La4In3 (R-3)

The starting structure is a calculated one from the Alexandria database (agm003290233).

We optimised the atoms and lattice with plane-wave r2SCAN in our DFT code, keeping the symmetry. We then ran the hybrid HSE06 (our DFT code) on the result. For comparison we relaxed it with PBEsol (our DFT code) and the machine-learned potential SevenNet-l3i5.

Computing times, on virtual CPUs of a shared Intel Xeon server
Method | k-points | One run
r2SCAN (our DFT code) | 6×6×6 | 3.3 min on 2 CPUs
r2SCAN (VASP) | 6×6×6 | not given
PBEsol (our DFT code) | 6×6×6 | 1.9 min on 2 CPUs
r2SCAN+SOC (our DFT code) | 6×6×6 | 3.4 min on 6 CPUs
HSE06 (our DFT code) | 6×6×6 | 2.6 min on 16 CPUs
HSEsol (our DFT code) | 6×6×6 | 2.6 min on 16 CPUs
SevenNet-l3i5 | n/a | under 1 s on 1 CPU
One run is the wall time to compute the 14-atom cell from scratch, at fixed geometry with those k-points, plus any analysis of its bands, orbitals and charges, which differs between methods.

HSE06 tends to make a metal's bands too wide and its moments too large, so a GGA is often nearer to measurement. The density of states is a broadened average over interpolated bands, and can be 20% or more from the value at the Fermi level itself.

Property | Method and value
Formation energy (eV/atom) | r2SCAN gives −0.559, PBEsol gives −0.453, SevenNet-l3i5 gives −0.455
Volume per atom (Å³) | r2SCAN gives 31.43, PBEsol gives 29.67, SevenNet-l3i5 gives 31.84
Bulk modulus (GPa) | PBEsol gives 49
Density of states within 0.4 eV of E_F (states/eV per atom) | r2SCAN gives 0.94, HSE06 gives 0.77, PBEsol gives 1.02
Shear modulus (GPa) | PBEsol gives 18
Debye temperature from elasticity (K) | PBEsol gives 171
Highest phonon at Γ (cm⁻¹) | PBEsol gives 135, SevenNet-l3i5 gives 90

It has no band gap in r2SCAN, and the states at the Fermi level are mainly La d and In p. It has none in HSE06 or HSEsol either.

At 0 K, PBEsol finds it unstable, with imaginary vibration at the zone centre (down to 59i cm⁻¹).

Trigonal, R-3 (No. 148, hexagonal axes), with a = 14.841 Å, c = 6.920 Å
In 18f (0.2337, 0.0603, 0.271)
La 3a (0, 0, 0), 3b (0, 0, 1/2), 18f (0.4729, 0.0756, 0.117)